Relaxed structures: Ba2LaNbO6

In Ba2LaNbO6, one Nb atom in 4 was replaced by Ni, Zn or Ga. All runs used one cell of 40 atoms, in which the atoms and the lattice relaxed.

Ni substituting for Nb in Ba2LaNbO6 (C2/m), 1 in 4, spin-polarized, relaxed in r2SCAN:
{"group": "C2/m", "cell": {"a": 12.268, "b": 12.088, "c": 10.455, "beta": 125.08}, "sites": [["Ba", "4i", 0.1181, 0, 0.2571], ["Ba", "4i", 0.129, 0.5, 0.2514], ["Ba", "8j", 0.1175, 0.2422, 0.74], ["La", "4f", 0.25, 0.25, 0.5], ["La", "4i", 0.2481, 0.5, 0.992], ["Nb", "2d", 0, 0.5, 0.5], ["Nb", "4g", 0, 0.2491, 0], ["Ni", "2c", 0, 0, 0.5], ["O", "4i", 0.1231, 0, 0.714], ["O", "4i", 0.1544, 0.5, 0.7251], ["O", "8j", 0.0894, 0.3841, 0.4542], ["O", "8j", 0.0911, 0.1342, 0.9556], ["O", "8j", 0.0956, 0.3669, 0.9665], ["O", "8j", 0.1033, 0.113, 0.4834], ["O", "8j", 0.1481, 0.2462, 0.2273]]}

Ni substituting for Nb in Ba2LaNbO6 (C2/m), 1 in 4, spin-polarized, relaxed in PBEsol:
{"group": "C2/m", "cell": {"a": 12.177, "b": 11.995, "c": 10.352, "beta": 125.03}, "sites": [["Ba", "4i", 0.1166, 0, 0.2573], ["Ba", "4i", 0.1305, 0.5, 0.2525], ["Ba", "8j", 0.1165, 0.2423, 0.7395], ["La", "4f", 0.25, 0.25, 0.5], ["La", "4i", 0.2484, 0.5, 0.9929], ["Nb", "2d", 0, 0.5, 0.5], ["Nb", "4g", 0, 0.2494, 0], ["Ni", "2c", 0, 0, 0.5], ["O", "4i", 0.1247, 0, 0.7162], ["O", "4i", 0.1575, 0.5, 0.7253], ["O", "8j", 0.0877, 0.3837, 0.4504], ["O", "8j", 0.0898, 0.134, 0.9522], ["O", "8j", 0.0928, 0.3676, 0.9614], ["O", "8j", 0.1039, 0.1139, 0.483], ["O", "8j", 0.1515, 0.2451, 0.2274]]}

Ni substituting for Nb in Ba2LaNbO6 (C2/m), 1 in 4, spin-polarized, relaxed in HSE06:
{"group": "C2/m", "cell": {"a": 12.225, "b": 12.048, "c": 10.43, "beta": 124.97}, "sites": [["Ba", "4i", 0.1174, 0, 0.2565], ["Ba", "4i", 0.127, 0.5, 0.2502], ["Ba", "8j", 0.1174, 0.2414, 0.7398], ["La", "4f", 0.25, 0.25, 0.5], ["La", "4i", 0.2477, 0.5, 0.9903], ["Nb", "2d", 0, 0.5, 0.5], ["Nb", "4g", 0, 0.2491, 0], ["Ni", "2c", 0, 0, 0.5], ["O", "4i", 0.124, 0, 0.7142], ["O", "4i", 0.1538, 0.5, 0.7243], ["O", "8j", 0.0893, 0.3842, 0.4544], ["O", "8j", 0.0908, 0.1343, 0.9556], ["O", "8j", 0.096, 0.3667, 0.967], ["O", "8j", 0.1019, 0.1121, 0.4822], ["O", "8j", 0.1476, 0.2469, 0.227]]}

Zn substituting for Nb in Ba2LaNbO6 (C2/m), 1 in 4, spin-polarized, relaxed in r2SCAN:
{"group": "C2/m", "cell": {"a": 12.294, "b": 12.154, "c": 10.488, "beta": 125.29}, "sites": [["Ba", "4i", 0.1151, 0, 0.2516], ["Ba", "4i", 0.1307, 0.5, 0.2532], ["Ba", "8j", 0.1193, 0.2447, 0.744], ["La", "4f", 0.25, 0.25, 0.5], ["La", "4i", 0.2485, 0.5, 0.9956], ["Nb", "2d", 0, 0.5, 0.5], ["Nb", "4g", 0, 0.2501, 0], ["O", "4i", 0.1316, 0, 0.728], ["O", "4i", 0.1553, 0.5, 0.7263], ["O", "8j", 0.089, 0.3847, 0.4548], ["O", "8j", 0.0931, 0.3664, 0.962], ["O", "8j", 0.0934, 0.1352, 0.9601], ["O", "8j", 0.1091, 0.1189, 0.4804], ["O", "8j", 0.1489, 0.2469, 0.2268], ["Zn", "2c", 0, 0, 0.5]]}

Zn substituting for Nb in Ba2LaNbO6 (C2/m), 1 in 4, spin-polarized, relaxed in PBEsol:
{"group": "C2/m", "cell": {"a": 12.214, "b": 12.051, "c": 10.392, "beta": 125.22}, "sites": [["Ba", "4i", 0.114, 0, 0.2512], ["Ba", "4i", 0.1304, 0.5, 0.2536], ["Ba", "8j", 0.1181, 0.2442, 0.7434], ["La", "4f", 0.25, 0.25, 0.5], ["La", "4i", 0.2483, 0.5, 0.9954], ["Nb", "2d", 0, 0.5, 0.5], ["Nb", "4g", 0, 0.2503, 0], ["O", "4i", 0.1344, 0, 0.7305], ["O", "4i", 0.1581, 0.5, 0.7263], ["O", "8j", 0.0873, 0.3842, 0.4511], ["O", "8j", 0.0905, 0.3671, 0.9571], ["O", "8j", 0.092, 0.1347, 0.9569], ["O", "8j", 0.1088, 0.1195, 0.4787], ["O", "8j", 0.152, 0.2465, 0.227], ["Zn", "2c", 0, 0, 0.5]]}

Ga substituting for Nb in Ba2LaNbO6 (C2/m), 1 in 4, spin-polarized, relaxed in r2SCAN:
{"group": "C2/m", "cell": {"a": 12.294, "b": 12.154, "c": 10.542, "beta": 125.4}, "sites": [["Ba", "4i", 0.1172, 0.5, 0.2495], ["Ba", "4i", 0.1279, 0, 0.2518], ["Ba", "8j", 0.1197, 0.2528, 0.7465], ["Ga", "2d", 0, 0.5, 0.5], ["La", "4f", 0.25, 0.25, 0.5], ["La", "4i", 0.2493, 0, 0.996], ["Nb", "2c", 0, 0, 0.5], ["Nb", "4g", 0, 0.2488, 0], ["O", "4i", 0.1313, 0.5, 0.7234], ["O", "4i", 0.1531, 0, 0.7257], ["O", "8j", 0.0906, 0.1155, 0.4568], ["O", "8j", 0.0929, 0.1326, 0.961], ["O", "8j", 0.0937, 0.364, 0.9618], ["O", "8j", 0.0996, 0.3823, 0.465], ["O", "8j", 0.1494, 0.2484, 0.2266]]}

Ga substituting for Nb in Ba2LaNbO6 (C2/m), 1 in 4, spin-polarized, relaxed in PBEsol:
{"group": "C2/m", "cell": {"a": 12.218, "b": 12.05, "c": 10.414, "beta": 125.12}, "sites": [["Ba", "4i", 0.1144, 0, 0.2516], ["Ba", "4i", 0.1296, 0.5, 0.2528], ["Ba", "8j", 0.1176, 0.2441, 0.7432], ["Ga", "2c", 0, 0, 0.5], ["La", "4f", 0.25, 0.25, 0.5], ["La", "4i", 0.248, 0.5, 0.9941], ["Nb", "2d", 0, 0.5, 0.5], ["Nb", "4g", 0, 0.2507, 0], ["O", "4i", 0.1373, 0, 0.7307], ["O", "4i", 0.1574, 0.5, 0.7245], ["O", "8j", 0.0874, 0.384, 0.4509], ["O", "8j", 0.0902, 0.3673, 0.9567], ["O", "8j", 0.0917, 0.1349, 0.9568], ["O", "8j", 0.1026, 0.1178, 0.4719], ["O", "8j", 0.1519, 0.2479, 0.2267]]}

Ga substituting for Nb in Ba2LaNbO6 (C2/m), 1 in 4, spin-polarized, relaxed in HSE06:
{"group": "C2/m", "cell": {"a": 12.257, "b": 12.148, "c": 10.525, "beta": 125.51}, "sites": [["Ba", "4i", 0.1191, 0.5, 0.2471], ["Ba", "4i", 0.1249, 0, 0.2513], ["Ba", "8j", 0.1205, 0.2498, 0.7486], ["Ga", "2d", 0, 0.5, 0.5], ["La", "4f", 0.25, 0.25, 0.5], ["La", "4i", 0.2489, 0.5, 0.9994], ["Nb", "2c", 0, 0, 0.5], ["Nb", "4g", 0, 0.2484, 0], ["O", "4i", 0.1322, 0.5, 0.7193], ["O", "4i", 0.151, 0, 0.7271], ["O", "8j", 0.0921, 0.1151, 0.4595], ["O", "8j", 0.0931, 0.1327, 0.9608], ["O", "8j", 0.0939, 0.3636, 0.9628], ["O", "8j", 0.098, 0.3808, 0.458], ["O", "8j", 0.1497, 0.2465, 0.2262]]}
